Relaxed structures: TiSiC2

A uniaxial stress strained TiSiC2 along [0001]. Positive strain is tensile. Indices refer to the conventional cell of the ordered crystal (P3m1). The atoms and the rest of the lattice relaxed, so that the only stress is the imposed one.

TiSiC2 (P3m1), relaxed in HSE06 (VASP):
{"group": "P3m1", "cell": {"a": 3.23, "c": 5.102}, "sites": [["C", "1a", 0, 0, 0.3662], ["C", "1c", "2/3", "1/3", 0.8983], ["Si", "1a", 0, 0, 0.9987], ["Ti", "1c", "2/3", "1/3", 0.4867]]}

TiSiC2 (P3m1), relaxed in OFR2 (VASP):
{"group": "P3m1", "cell": {"a": 3.239, "c": 5.132}, "sites": [["C", "1a", 0, 0, 0.3655], ["C", "1c", "2/3", "1/3", 0.8982], ["Si", "1a", 0, 0, 0.9985], ["Ti", "1c", "2/3", "1/3", 0.4878]]}

TiSiC2 (P3m1), -1% uniaxial strain along [0001], relaxed in HSE06 (VASP):
{"group": "P3m1", "cell": {"a": 3.237, "c": 5.054}, "sites": [["C", "1a", 0, 0, 0.368], ["C", "1c", "2/3", "1/3", 0.8993], ["Si", "1a", 0, 0, 0.998], ["Ti", "1c", "2/3", "1/3", 0.4847]]}

TiSiC2 (P3m1), -1% uniaxial strain along [0001], relaxed in r2SCAN (VASP):
{"group": "P3m1", "cell": {"a": 3.246, "c": 5.091}, "sites": [["C", "1a", 0, 0, 0.3659], ["C", "1c", "2/3", "1/3", 0.9], ["Si", "1a", 0, 0, 0.9985], ["Ti", "1c", "2/3", "1/3", 0.4856]]}

TiSiC2 (P3m1), -1% uniaxial strain along [0001], relaxed in OFR2 (VASP):
{"group": "P3m1", "cell": {"a": 3.248, "c": 5.079}, "sites": [["C", "1a", 0, 0, 0.3676], ["C", "1c", "2/3", "1/3", 0.8992], ["Si", "1a", 0, 0, 0.9978], ["Ti", "1c", "2/3", "1/3", 0.4854]]}

TiSiC2 (P3m1), -2% uniaxial strain along [0001], relaxed in HSE06 (VASP):
{"group": "P3m1", "cell": {"a": 3.246, "c": 5.003}, "sites": [["C", "1a", 0, 0, 0.3701], ["C", "1c", "2/3", "1/3", 0.9005], ["Si", "1a", 0, 0, 0.9971], ["Ti", "1c", "2/3", "1/3", 0.4823]]}

TiSiC2 (P3m1), -2% uniaxial strain along [0001], relaxed in r2SCAN (VASP):
{"group": "P3m1", "cell": {"a": 3.255, "c": 5.039}, "sites": [["C", "1a", 0, 0, 0.3679], ["C", "1c", "2/3", "1/3", 0.9012], ["Si", "1a", 0, 0, 0.9977], ["Ti", "1c", "2/3", "1/3", 0.4832]]}

TiSiC2 (P3m1), -2% uniaxial strain along [0001], relaxed in OFR2 (VASP):
{"group": "P3m1", "cell": {"a": 3.258, "c": 5.028}, "sites": [["C", "1a", 0, 0, 0.3696], ["C", "1c", "2/3", "1/3", 0.9004], ["Si", "1a", 0, 0, 0.9969], ["Ti", "1c", "2/3", "1/3", 0.4831]]}

TiSiC2 (P3m1), -3% uniaxial strain along [0001], relaxed in HSE06 (VASP):
{"group": "P3m1", "cell": {"a": 3.255, "c": 4.952}, "sites": [["C", "1a", 0, 0, 0.3723], ["C", "1c", "2/3", "1/3", 0.9018], ["Si", "1a", 0, 0, 0.9962], ["Ti", "1c", "2/3", "1/3", 0.4798]]}

TiSiC2 (P3m1), -3% uniaxial strain along [0001], relaxed in PBEsol (Quantum ESPRESSO):
{"group": "P3m1", "cell": {"a": 3.269, "c": 4.892}, "sites": [["C", "1a", 0, 0, 0.3758], ["C", "1c", "2/3", "1/3", 0.9058], ["Si", "1a", 0, 0, 0.9931], ["Ti", "1c", "2/3", "1/3", 0.4753]]}

TiSiC2 (P3m1), -3% uniaxial strain along [0001], relaxed in r2SCAN (VASP):
{"group": "P3m1", "cell": {"a": 3.264, "c": 4.988}, "sites": [["C", "1a", 0, 0, 0.3701], ["C", "1c", "2/3", "1/3", 0.9024], ["Si", "1a", 0, 0, 0.9968], ["Ti", "1c", "2/3", "1/3", 0.4808]]}

TiSiC2 (P3m1), -3% uniaxial strain along [0001], relaxed in OFR2 (VASP):
{"group": "P3m1", "cell": {"a": 3.267, "c": 4.976}, "sites": [["C", "1a", 0, 0, 0.3718], ["C", "1c", "2/3", "1/3", 0.9017], ["Si", "1a", 0, 0, 0.9959], ["Ti", "1c", "2/3", "1/3", 0.4806]]}

TiSiC2 (P3m1), -3% uniaxial strain along [0001], other dimensions held, relaxed in HSE06 (VASP):
{"group": "P3m1", "cell": {"a": 3.23, "c": 4.952}, "sites": [["C", "1a", 0, 0, 0.3711], ["C", "1c", "2/3", "1/3", 0.9015], ["Si", "1a", 0, 0, 0.9961], ["Ti", "1c", "2/3", "1/3", 0.4813]]}

TiSiC2 (P3m1), -3% uniaxial strain along [0001], other dimensions held, relaxed in PBEsol (Quantum ESPRESSO):
{"group": "P3m1", "cell": {"a": 3.242, "c": 4.892}, "sites": [["C", "1a", 0, 0, 0.3744], ["C", "1c", "2/3", "1/3", 0.9054], ["Si", "1a", 0, 0, 0.993], ["Ti", "1c", "2/3", "1/3", 0.4771]]}

TiSiC2 (P3m1), -3% uniaxial strain along [0001], other dimensions held, relaxed in r2SCAN (VASP):
{"group": "P3m1", "cell": {"a": 3.237, "c": 4.988}, "sites": [["C", "1a", 0, 0, 0.3688], ["C", "1c", "2/3", "1/3", 0.9021], ["Si", "1a", 0, 0, 0.9967], ["Ti", "1c", "2/3", "1/3", 0.4824]]}

TiSiC2 (P3m1), -3% uniaxial strain along [0001], other dimensions held, relaxed in OFR2 (VASP):
{"group": "P3m1", "cell": {"a": 3.24, "c": 4.976}, "sites": [["C", "1a", 0, 0, 0.3705], ["C", "1c", "2/3", "1/3", 0.9015], ["Si", "1a", 0, 0, 0.9957], ["Ti", "1c", "2/3", "1/3", 0.4823]]}
